Relaxed structures: TlBi

Hydrostatic pressure was applied to TlBi. The atoms and the lattice relaxed at each pressure.

TlBi (Pm-3m), at 0.5 GPa, relaxed in PBEsol (GPAW):
{"group": "Pm-3m", "cell": {"a": 3.871}, "sites": [["Bi", "1b", 0.5, 0.5, 0.5], ["Tl", "1a", 0, 0, 0]]}

TlBi (Pm-3m), at 1 GPa, relaxed in PBEsol (GPAW):
{"group": "Pm-3m", "cell": {"a": 3.859}, "sites": [["Bi", "1b", 0.5, 0.5, 0.5], ["Tl", "1a", 0, 0, 0]]}

TlBi (Pm-3m), at 1.5 GPa, relaxed in PBEsol (GPAW):
{"group": "Pm-3m", "cell": {"a": 3.846}, "sites": [["Bi", "1b", 0.5, 0.5, 0.5], ["Tl", "1a", 0, 0, 0]]}
